Relaxed structures: GaTeCl

In a sheet of GaTeCl, every Ga atom was replaced by B, Sc or Tl. Each began in the structure of GaTeCl, and the atoms and the in-plane lattice relaxed within its symmetry.

A sheet of GaTeCl, relaxed in PBE (VASP):
6
Lattice="5.9409 0 0 0 4.1675 0 0 0 18.0455" pbc="T T F"
Cl 4.416 2.084 6.358
Te 1.404 0 7.659
Ga 3.048 2.084 8.077
Ga 0.078 0 9.969
Te 4.375 2.084 10.387
Cl 1.446 0 11.687

A sheet of BTeCl, relaxed in PBE (VASP):
6
Lattice="5.3676 0 0 0 3.6459 0 0 0 17.4965" pbc="T T F"
Cl 3.791 1.823 6.312
Te 1.386 0 7.709
B 2.835 1.823 7.852
B 0.152 0 9.644
Te 4.07 1.823 9.787
Cl 1.107 0 11.185

A sheet of ScTeCl, relaxed in PBE (VASP):
6
Lattice="6.3443 0 0 0 4.4978 0 0 0 18.4988" pbc="T T F"
Cl 4.648 2.249 6.262
Te 1.543 0 7.968
Sc 3.279 2.249 8.068
Sc 0.107 0 10.43
Te 4.715 2.249 10.531
Cl 1.476 0 12.237

A sheet of TlTeCl, relaxed in PBE (VASP):
6
Lattice="6.1069 0 0 0 4.5758 0 0 0 18.7942" pbc="T T F"
Cl 4.897 2.288 6.845
Te 1.279 0 7.758
Tl 2.941 2.288 8.469
Tl 5.994 0 10.325
Te 4.332 2.288 11.036
Cl 1.843 0 11.949

A sheet of ScTeCl, held on the lattice of GaTeCl, relaxed in PBE (VASP):
6
Lattice="5.9392 0 0 0 4.1676 0 0 0 18.0455" pbc="T T F"
Cl 4.388 2.084 5.791
Te 1.297 0 7.686
Sc 3.182 2.084 7.715
Sc 0.212 0 10.33
Te 4.266 2.084 10.36
Cl 1.418 0 12.255
